Computed properties of TaRh2Ru (P4/mmm)

TaRh2Ru was modelled from TaRh2Ni (P4/mmm) by replacing Ni by Ru.

How was it computed?
Structure relaxed by r2SCAN in our DFT code. Relaxed separately: PBEsol (our DFT code).

Computing times, on virtual CPUs of a shared AMD EPYC server
Method | k-points | One run
r2SCAN (our DFT code) | 10×10×10 | 41 s on 1 CPU
PBEsol (our DFT code) | 10×10×10 | 30 s on 1 CPU
OFR2 (VASP) | 10×10×10 | not given
rSCAN (GPAW) | 10×10×10 | not given
HSE06 (our DFT code) | 8×8×8 | 71 s on 4 CPUs
One run is the wall time to compute the 4-atom cell from scratch, at fixed geometry with those k-points, plus any analysis of its bands, orbitals and charges, which differs between methods.

The plasma energy is the unscreened one, from the bands' slopes on the Fermi surface, which was sampled on a fine grid of its own, and not on the k-mesh. It is not the plasmon's energy, which is shifted by transitions between bands. Among metals that have been measured, Drude fits to optical data mostly come within 10% of such values for simple and noble metals. They are up to about 40% lower for transition metals and their compounds, and lower still for strongly correlated ones. The mean over directions is a root mean square. Spin-orbit coupling can matter with Ta: in tests on metals with 5d elements, it lowered the plasma energy by 5% typically and 17% at most. The resistivity is only the part that phonons cause in a perfect, ordered crystal, by the Boltzmann equation with harmonic phonons and no thermal expansion. In tests, half of 74 compounds measured 1.1 to 2 times r2SCAN's value, or 1.2 to 2.1 times PBEsol's, in part from their defects. A quarter measured more, carbides often several times as much, and a few about a third less than was computed. Spin-orbit coupling is left out, and can matter with Ta: in tests with Ta, W, Re, Ir and Pt, leaving it out put the resistivity 4 to 36% low. The mean over directions is the inverse of the mean conductivity, and is near a polycrystal's value.

What does the calculation predict?
Formation energy (eV/atom): r2SCAN gives −0.502, PBEsol gives −0.476
Volume per atom (Å³): r2SCAN gives 14.44, PBEsol gives 14.24
Resistivity from phonons at 300 K (mean over directions), in μΩ cm: r2SCAN gives 10.42, PBEsol gives 10.68
Drude plasma energy (mean over directions), in eV: r2SCAN gives 6.23, PBEsol gives 6.16

It has no band gap in r2SCAN, and the states at the Fermi level are mainly Ru d and Rh d. It has none in HSE06 either.

What is known of its stability?
At 0 K, r2SCAN finds no imaginary vibration in a supercell of 256 atoms.

Where are the atoms?
The crystal is tetragonal (P4/mmm). Its primitive cell in extended XYZ format, in Å:
4
Lattice="3.8481 0 0 0 3.8481 0 0 0 3.9001" pbc="T T T"
Ru 1.924 1.924 0
Rh 0 1.924 1.95
Rh 1.924 0 1.95
Ta 0 0 0